Relaxed structures: RbPbCl3

The crystal structure of RbPbCl3 was changed from R-3c to Pm-3m or I4/mcm. The composition was held, and the atoms and the lattice relaxed within each structure's symmetry.

RbPbCl3 (R-3c), relaxed in SG4 (VASP):
{"group": "R-3c", "cell": {"a": 7.907, "c": 18.8}, "sites": [["Cl", "18e", 0, 0.4149, 0.25], ["Pb", "6b", 0, 0, 0], ["Rb", "6a", 0, 0, 0.25]]}

RbPbCl3 (R-3c), relaxed in WC (SIESTA):
{"group": "R-3c", "cell": {"a": 7.949, "c": 18.632}, "sites": [["Cl", "18e", 0, 0.4102, 0.25], ["Pb", "6b", 0, 0, 0], ["Rb", "6a", 0, 0, 0.25]]}

RbPbCl3 (Pm-3m), unstable to distortion according to a learned potential, relaxed in HSE06 (our DFT code):
{"group": "Pm-3m", "cell": {"a": 5.677}, "sites": [["Cl", "3c", 0, 0.5, 0.5], ["Pb", "1b", 0.5, 0.5, 0.5], ["Rb", "1a", 0, 0, 0]]}

RbPbCl3 (Pm-3m), unstable to distortion according to a learned potential, relaxed in PBEsol (our DFT code):
{"group": "Pm-3m", "cell": {"a": 5.602}, "sites": [["Cl", "3c", 0, 0.5, 0.5], ["Pb", "1b", 0.5, 0.5, 0.5], ["Rb", "1a", 0, 0, 0]]}

RbPbCl3 (Pm-3m), unstable to distortion according to a learned potential, relaxed in SG4 (VASP):
{"group": "Pm-3m", "cell": {"a": 5.624}, "sites": [["Cl", "3c", 0, 0.5, 0.5], ["Pb", "1b", 0.5, 0.5, 0.5], ["Rb", "1a", 0, 0, 0]]}

RbPbCl3 (Pm-3m), unstable to distortion according to a learned potential, relaxed in r2SCAN+SOC (our DFT code):
{"group": "Pm-3m", "cell": {"a": 5.642}, "sites": [["Cl", "3c", 0, 0.5, 0.5], ["Pb", "1b", 0.5, 0.5, 0.5], ["Rb", "1a", 0, 0, 0]]}

RbPbCl3 (Pm-3m), unstable to distortion according to a learned potential, relaxed in WC (SIESTA):
{"group": "Pm-3m", "cell": {"a": 5.643}, "sites": [["Cl", "3c", 0, 0.5, 0.5], ["Pb", "1b", 0.5, 0.5, 0.5], ["Rb", "1a", 0, 0, 0]]}

RbPbCl3 (I4/mcm), unstable to distortion according to a learned potential, relaxed in HSE06 (our DFT code):
{"group": "I4/mcm", "cell": {"a": 7.786, "c": 11.452}, "sites": [["Cl", "4a", 0, 0, 0.25], ["Cl", "8h", 0.1739, 0.3261, 0.5], ["Pb", "4c", 0, 0, 0], ["Rb", "4b", 0, 0.5, 0.25]]}

RbPbCl3 (I4/mcm), unstable to distortion according to a learned potential, relaxed in PBEsol (our DFT code):
{"group": "I4/mcm", "cell": {"a": 7.659, "c": 11.315}, "sites": [["Cl", "4a", 0, 0, 0.25], ["Cl", "8h", 0.1707, 0.3293, 0.5], ["Pb", "4c", 0, 0, 0], ["Rb", "4b", 0, 0.5, 0.25]]}

RbPbCl3 (I4/mcm), unstable to distortion according to a learned potential, relaxed in r2SCAN (our DFT code):
{"group": "I4/mcm", "cell": {"a": 7.729, "c": 11.434}, "sites": [["Cl", "4a", 0, 0, 0.25], ["Cl", "8h", 0.1717, 0.3283, 0.5], ["Pb", "4c", 0, 0, 0], ["Rb", "4b", 0, 0.5, 0.25]]}

RbPbCl3 (I4/mcm), unstable to distortion according to a learned potential, relaxed in SG4 (VASP):
{"group": "I4/mcm", "cell": {"a": 7.713, "c": 11.34}, "sites": [["Cl", "4a", 0, 0, 0.25], ["Cl", "8h", 0.1744, 0.3256, 0.5], ["Pb", "4c", 0, 0, 0], ["Rb", "4b", 0, 0.5, 0.25]]}

RbPbCl3 (I4/mcm), unstable to distortion according to a learned potential, relaxed in r2SCAN+SOC (our DFT code):
{"group": "I4/mcm", "cell": {"a": 7.723, "c": 11.42}, "sites": [["Cl", "4a", 0, 0, 0.25], ["Cl", "8h", 0.1722, 0.3278, 0.5], ["Pb", "4c", 0, 0, 0], ["Rb", "4b", 0, 0.5, 0.25]]}

RbPbCl3 (I4/mcm), unstable to distortion according to a learned potential, relaxed in WC (SIESTA):
{"group": "I4/mcm", "cell": {"a": 7.692, "c": 11.403}, "sites": [["Cl", "4a", 0, 0, 0.25], ["Cl", "8h", 0.1689, 0.3311, 0.5], ["Pb", "4c", 0, 0, 0], ["Rb", "4b", 0, 0.5, 0.25]]}
